Relaxed structures: SrMoO3

Biaxial strain was applied to SrMoO3 in the (001) plane. Positive strain is tensile. The atoms and the rest of the lattice relaxed, so that the only stress is the imposed one.

SrMoO3 (Imma), -1.6% biaxial strain in the (001) plane, relaxed in r2SCAN (our DFT code):
{"group": "Imma", "cell": {"a": 5.525, "b": 7.813, "c": 5.702}, "sites": [["Mo", "4a", 0, 0, 0], ["O", "4e", 0, 0.25, 0.0297], ["O", "8g", 0.25, 0.0148, 0.75], ["Sr", "4e", 0, 0.25, 0.4987]]}

SrMoO3 (Imma), -1.6% biaxial strain in the (001) plane, relaxed in PBEsol (our DFT code):
{"group": "Imma", "cell": {"a": 5.496, "b": 7.773, "c": 5.673}, "sites": [["Mo", "4a", 0, 0, 0], ["O", "4e", 0, 0.25, 0.0312], ["O", "8g", 0.25, 0.0155, 0.75], ["Sr", "4e", 0, 0.25, 0.4986]]}

SrMoO3 (Imma), -1.6% biaxial strain in the (001) plane, relaxed in HSE06 (our DFT code):
{"group": "Imma", "cell": {"a": 5.498, "b": 7.775, "c": 5.68}, "sites": [["Mo", "4a", 0, 0, 0], ["O", "4e", 0, 0.25, 0.0113], ["O", "8g", 0.25, 0.0056, 0.75], ["Sr", "4e", 0, 0.25, 0.499]]}

SrMoO3 (Imma), -1.6% biaxial strain in the (001) plane, relaxed in HSE03 (our DFT code):
{"group": "Imma", "cell": {"a": 5.501, "b": 7.78, "c": 5.682}, "sites": [["Mo", "4a", 0, 0, 0], ["O", "4e", 0, 0.25, 0.0128], ["O", "8g", 0.25, 0.0064, 0.75], ["Sr", "4e", 0, 0.25, 0.499]]}

SrMoO3 (Imma), -0.8% biaxial strain in the (001) plane, relaxed in r2SCAN (our DFT code) (doubtful):
{"group": "Imma", "cell": {"a": 5.57, "b": 7.877, "c": 5.66}, "sites": [["Mo", "4a", 0, 0, 0], ["O", "4e", 0, 0.25, 0.0216], ["O", "8g", 0.25, 0.0108, 0.75], ["Sr", "4e", 0, 0.25, 0.4995]]}

SrMoO3 (Imma), -0.8% biaxial strain in the (001) plane, relaxed in PBEsol (our DFT code):
{"group": "Imma", "cell": {"a": 5.541, "b": 7.836, "c": 5.631}, "sites": [["Mo", "4a", 0, 0, 0], ["O", "4e", 0, 0.25, 0.0233], ["O", "8g", 0.25, 0.0116, 0.75], ["Sr", "4e", 0, 0.25, 0.4994]]}

SrMoO3 (Imma), +0.8% biaxial strain in the (001) plane, relaxed in r2SCAN (our DFT code):
{"group": "Imma", "cell": {"a": 5.66, "b": 8.004, "c": 5.576}, "sites": [["Mo", "4a", 0, 0, 0], ["O", "4e", 0, 0.25, 0.0005], ["O", "8g", 0.25, 0.0002, 0.75], ["Sr", "4e", 0, 0.25, 0.5]]}

SrMoO3 (Imma), +0.8% biaxial strain in the (001) plane, relaxed in HSE06 (our DFT code):
{"group": "Cmmm", "cell": {"a": 5.546, "b": 5.632, "c": 3.982}, "sites": [["Mo", "2a", 0, 0, 0], ["O", "2d", 0, 0, 0.5], ["O", "4e", 0.25, 0.25, 0], ["Sr", "2c", 0, 0.5, 0.5]]}

SrMoO3 (Imma), +0.8% biaxial strain in the (001) plane, relaxed in HSE03 (our DFT code):
{"group": "Cmmm", "cell": {"a": 5.55, "b": 5.636, "c": 3.985}, "sites": [["Mo", "2a", 0, 0, 0], ["O", "2d", 0, 0, 0.5], ["O", "4e", 0.25, 0.25, 0], ["Sr", "2c", 0, 0.5, 0.5]]}

SrMoO3 (Imma), +0.8% biaxial strain in the (001) plane, relaxed in PBEsol (SIESTA):
{"group": "Cmmm", "cell": {"a": 5.559, "b": 5.643, "c": 3.989}, "sites": [["Mo", "2a", 0, 0, 0], ["O", "2d", 0, 0, 0.5], ["O", "4e", 0.25, 0.25, 0], ["Sr", "2c", 0, 0.5, 0.5]]}

SrMoO3 (Imma), +1.6% biaxial strain in the (001) plane, relaxed in r2SCAN (our DFT code):
{"group": "Cmmm", "cell": {"a": 5.535, "b": 5.705, "c": 4.034}, "sites": [["Mo", "2a", 0, 0, 0], ["O", "2d", 0, 0, 0.5], ["O", "4e", 0.25, 0.25, 0], ["Sr", "2c", 0, 0.5, 0.5]]}

SrMoO3 (Imma), +1.6% biaxial strain in the (001) plane, relaxed in PBEsol (our DFT code):
{"group": "Cmmm", "cell": {"a": 5.505, "b": 5.675, "c": 4.013}, "sites": [["Mo", "2a", 0, 0, 0], ["O", "2d", 0, 0, 0.5], ["O", "4e", 0.25, 0.25, 0], ["Sr", "2c", 0, 0.5, 0.5]]}

SrMoO3 (Imma), +1.6% biaxial strain in the (001) plane, relaxed in HSE06 (our DFT code):
{"group": "Cmmm", "cell": {"a": 5.505, "b": 5.677, "c": 4.014}, "sites": [["Mo", "2a", 0, 0, 0], ["O", "2d", 0, 0, 0.5], ["O", "4e", 0.25, 0.25, 0], ["Sr", "2c", 0, 0.5, 0.5]]}

SrMoO3 (Imma), +1.6% biaxial strain in the (001) plane, relaxed in HSE03 (our DFT code):
{"group": "Cmmm", "cell": {"a": 5.509, "b": 5.68, "c": 4.016}, "sites": [["Mo", "2a", 0, 0, 0], ["O", "2d", 0, 0, 0.5], ["O", "4e", 0.25, 0.25, 0], ["Sr", "2c", 0, 0.5, 0.5]]}

SrMoO3 (Imma), +1.6% biaxial strain in the (001) plane, other dimensions held, relaxed in r2SCAN (our DFT code):
{"group": "Cmmm", "cell": {"a": 5.617, "b": 5.705, "c": 4.034}, "sites": [["Mo", "2a", 0, 0, 0], ["O", "2d", 0, 0, 0.5], ["O", "4e", 0.25, 0.25, 0], ["Sr", "2c", 0, 0.5, 0.5]]}

SrMoO3 (Imma), +1.6% biaxial strain in the (001) plane, other dimensions held, relaxed in PBEsol (our DFT code):
{"group": "Imma", "cell": {"a": 5.675, "b": 8.025, "c": 5.588}, "sites": [["Mo", "4a", 0, 0, 0], ["O", "4e", 0, 0.25, 0.9998], ["O", "8g", 0.25, 0.0001, 0.25], ["Sr", "4e", 0, 0.25, 0.5001]]}

SrMoO3 (Imma), +1.6% biaxial strain in the (001) plane, other dimensions held, relaxed in HSE06 (our DFT code):
{"group": "Cmmm", "cell": {"a": 5.589, "b": 5.677, "c": 4.014}, "sites": [["Mo", "2a", 0, 0, 0], ["O", "2d", 0, 0, 0.5], ["O", "4e", 0.25, 0.25, 0], ["Sr", "2c", 0, 0.5, 0.5]]}

SrMoO3 (Imma), +1.6% biaxial strain in the (001) plane, other dimensions held, relaxed in HSE03 (our DFT code):
{"group": "Cmmm", "cell": {"a": 5.592, "b": 5.68, "c": 4.016}, "sites": [["Mo", "2a", 0, 0, 0], ["O", "2d", 0, 0, 0.5], ["O", "4e", 0.25, 0.25, 0], ["Sr", "2c", 0, 0.5, 0.5]]}
